Relaxed structures: SnGe

In SnGe, every Sn atom was replaced by Si, Pt or Pb. Each began in the structure of SnGe, and the atoms and the lattice relaxed within its symmetry.

PtGe (F-43m), unstable to distortion according to a learned potential, relaxed in PBE (CP2K):
{"group": "F-43m", "cell": {"a": 5.646}, "sites": [["Ge", "4a", 0, 0, 0], ["Pt", "4c", 0.25, 0.25, 0.25]]}

PtGe (F-43m), held on the lattice of SnGe, relaxed in PBEsol (VASP):
{"group": "F-43m", "cell": {"a": 6.113}, "sites": [["Ge", "4a", 0, 0, 0], ["Pt", "4c", 0.25, 0.25, 0.25]]}
